Relaxed structures: TiTa5Al2C4

A uniaxial stress strained TiTa5Al2C4 along [11-20]. Positive strain is tensile. The atoms and the rest of the lattice relaxed, so that the only stress is the imposed one.

TiTa5Al2C4 (P3m1), -0.8% uniaxial strain along [11-20], relaxed in LDA (VASP):
{"group": "Cm", "cell": {"a": 5.33, "b": 3.048, "c": 18.835, "beta": 90.01}, "sites": [["Al", "2a", 0.1639, 0.5, 0.7515], ["Al", "2a", 0.1693, 0.5, 0.2459], ["C", "2a", 0.334, 0, 0.4296], ["C", "2a", 0.3341, 0, 0.0729], ["C", "2a", 0.4993, 0.5, 0.5683], ["C", "2a", 0.4995, 0.5, 0.9327], ["Ta", "2a", 0.0014, 0, 0.3639], ["Ta", "2a", 0.1667, 0.5, 0.4986], ["Ta", "2a", 0.1669, 0.5, 0.0023], ["Ta", "2a", 0.3317, 0, 0.6346], ["Ta", "2a", 0.3318, 0, 0.8693], ["Ti", "2a", 0.0013, 0, 0.1305]]}

TiTa5Al2C4 (P3m1), -1.6% uniaxial strain along [11-20], relaxed in LDA (VASP):
{"group": "Cm", "cell": {"a": 5.337, "b": 3.023, "c": 18.878, "beta": 90.02}, "sites": [["Al", "2a", 0.1611, 0.5, 0.7514], ["Al", "2a", 0.172, 0.5, 0.2459], ["C", "2a", 0.3346, 0, 0.4296], ["C", "2a", 0.3349, 0, 0.0729], ["C", "2a", 0.4986, 0.5, 0.5682], ["C", "2a", 0.499, 0.5, 0.9328], ["Ta", "2a", 0.0028, 0, 0.3638], ["Ta", "2a", 0.1667, 0.5, 0.4986], ["Ta", "2a", 0.1671, 0.5, 0.0023], ["Ta", "2a", 0.3302, 0, 0.6346], ["Ta", "2a", 0.3302, 0, 0.8692], ["Ti", "2a", 0.0027, 0, 0.1307]]}

TiTa5Al2C4 (P3m1), -2.4% uniaxial strain along [11-20], relaxed in LDA (VASP):
{"group": "Cm", "cell": {"a": 5.345, "b": 2.999, "c": 18.925, "beta": 90.01}, "sites": [["Al", "2a", 0.1582, 0.5, 0.7514], ["Al", "2a", 0.1748, 0.5, 0.246], ["C", "2a", 0.3353, 0, 0.4296], ["C", "2a", 0.3359, 0, 0.073], ["C", "2a", 0.4978, 0.5, 0.5682], ["C", "2a", 0.4984, 0.5, 0.9328], ["Ta", "2a", 0.0043, 0, 0.3638], ["Ta", "2a", 0.1667, 0.5, 0.4985], ["Ta", "2a", 0.1675, 0.5, 0.0025], ["Ta", "2a", 0.3282, 0, 0.869], ["Ta", "2a", 0.3286, 0, 0.6346], ["Ti", "2a", 0.0044, 0, 0.1309]]}

TiTa5Al2C4 (P3m1), -2.4% uniaxial strain along [11-20], other dimensions held, relaxed in LDA (VASP):
{"group": "Cm", "cell": {"a": 5.322, "b": 2.999, "c": 18.792, "beta": 90.0}, "sites": [["Al", "2a", 0.1592, 0.5, 0.7514], ["Al", "2a", 0.1738, 0.5, 0.2457], ["C", "2a", 0.3351, 0, 0.4293], ["C", "2a", 0.3355, 0, 0.0734], ["C", "2a", 0.4981, 0.5, 0.5683], ["C", "2a", 0.4986, 0.5, 0.9327], ["Ta", "2a", 0.0038, 0, 0.3631], ["Ta", "2a", 0.1667, 0.5, 0.4984], ["Ta", "2a", 0.1673, 0.5, 0.0026], ["Ta", "2a", 0.329, 0, 0.8687], ["Ta", "2a", 0.3292, 0, 0.635], ["Ti", "2a", 0.0037, 0, 0.1314]]}
